Computed properties of PtNi2Si2 (P4/mbm)

The starting structure is a calculated one from the Alexandria database (agm003018250).

Method
r2SCAN: meta-GGA DFT (our DFT code), gave the structure
PBEsol: plane-wave DFT (our DFT code), relaxed for itself

Computing times, on virtual CPUs of a shared Intel Xeon server
Method | k-points | One run
r2SCAN (our DFT code) | 5×5×12 | 89 s on 1 CPU
PBEsol (our DFT code) | 5×5×12 | 50 s on 1 CPU
OFR2 (VASP) | 5×5×12 | not given
r2SCAN+rVV10 (VASP) | 5×5×12 | not given
HSE06 (our DFT code) | 5×5×11 | 81 s on 6 CPUs
HSEsol+SOC (our DFT code) | 5×5×11 | 5.3 min on 16 CPUs
PBEsol+DMFT (w2dynamics) | 14×6×6 | not given
One run is the wall time to compute the 10-atom cell from scratch, at fixed geometry with those k-points, plus any analysis of its bands, orbitals and charges, which differs between methods. DMFT's k-points and times are for primitive cells, which can have fewer atoms, and one run covers its bands and all the iterations of its loop.

The properties listed below are for a state with no moment on Ni. The resistivity is only the part that phonons cause in a perfect, ordered crystal, by the Boltzmann equation with harmonic phonons and no thermal expansion. In tests, half of 74 compounds measured 1.1 to 2 times r2SCAN's value, or 1.2 to 2.1 times PBEsol's, in part from their defects. A quarter measured more, carbides often several times as much, and a few about a third less than was computed. Spin-orbit coupling is left out, and can matter with Pt: in tests with Ta, W, Re, Ir and Pt, leaving it out put the resistivity 4 to 36% low. The mean over directions is the inverse of the mean conductivity, and is near a polycrystal's value.

Structure
The crystal is tetragonal (P4/mbm). Its primitive cell in POSCAR format:
PtNi2Si2
1.0
6.4611 0 0
0 6.4611 0
0 0 2.8948
Si Ni Pt
4 4 2
Direct
0.3535 0.8535 0.5
0.6465 0.1465 0.5
0.1465 0.3535 0.5
0.8535 0.6465 0.5
0.14 0.64 0
0.86 0.36 0
0.36 0.14 0
0.64 0.86 0
0 0 0.5
0.5 0.5 0.5

Stability
At 0 K, r2SCAN finds no imaginary vibration in a supercell of 200 atoms, though the machine-learned potential MACE-MPA-0 finds almost no stiffness against one strain.

Properties
Property | r2SCAN | PBEsol
Formation energy (eV/atom) | −0.495 | −0.580
Volume per atom (Å³) | 12.08 | 12.00
Resistivity from phonons at 300 K (mean over directions), in μΩ cm | 26.0 | 29.6
Bulk modulus (GPa) | n/a | 216

It has no band gap in r2SCAN. It has none in HSE06 or HSEsol+SOC either. Dynamical mean-field theory (PBEsol+DMFT in w2dynamics; U = 8.5 eV and J = 0.93 eV on Ni d) describes the paramagnet at 600 K. Such results depend on U and J. The paramagnet is a Fermi liquid. It has a mass enhancement of 1.1 and no large unscreened d moment.